Relaxed structures: BaTiO3

Shear strain was applied to BaTiO3 between [110] and [001]. The strain is the decrease of the right angle between them, in hundredths of a radian. Only the atoms relaxed in the strained cells.

BaTiO3 (P4mm), +1.8% shear strain between [110] and [001], relaxed in PBEsol (VASP) (doubtful: the cells may differ in a second way, such as a distortion that only some of them made, so their differences needn't come from the stated change):
{"group": "Cm", "cell": {"a": 5.611, "b": 5.611, "c": 4.07, "beta": 91.03}, "sites": [["Ba", "2a", 0.4959, 0, 0.582], ["O", "2a", 0.0032, 0, 0.5524], ["O", "4b", 0.2568, 0.2515, 0.0637], ["Ti", "2a", 0.4872, 0.5, 0.0983]]}

BaTiO3 (P4mm), +3.6% shear strain between [110] and [001], relaxed in PBEsol (VASP) (doubtful: the cells may differ in a second way, such as a distortion that only some of them made, so their differences needn't come from the stated change):
{"group": "Cm", "cell": {"a": 5.612, "b": 5.611, "c": 4.07, "beta": 92.06}, "sites": [["Ba", "2a", 0.0045, 0.5, 0.4176], ["O", "2a", 0.4961, 0.5, 0.4475], ["O", "4b", 0.2429, 0.2488, 0.9368], ["Ti", "2a", 0.0135, 0, 0.9012]]}

BaTiO3 (P4mm), +5.4% shear strain between [110] and [001], relaxed in PBEsol (VASP) (doubtful: the cells may differ in a second way, such as a distortion that only some of them made, so their differences needn't come from the stated change):
{"group": "Cm", "cell": {"a": 5.613, "b": 5.611, "c": 4.071, "beta": 93.09}, "sites": [["Ba", "2a", 0.005, 0.5, 0.4173], ["O", "2a", 0.4955, 0.5, 0.4474], ["O", "4b", 0.2426, 0.249, 0.9373], ["Ti", "2a", 0.0144, 0, 0.9006]]}
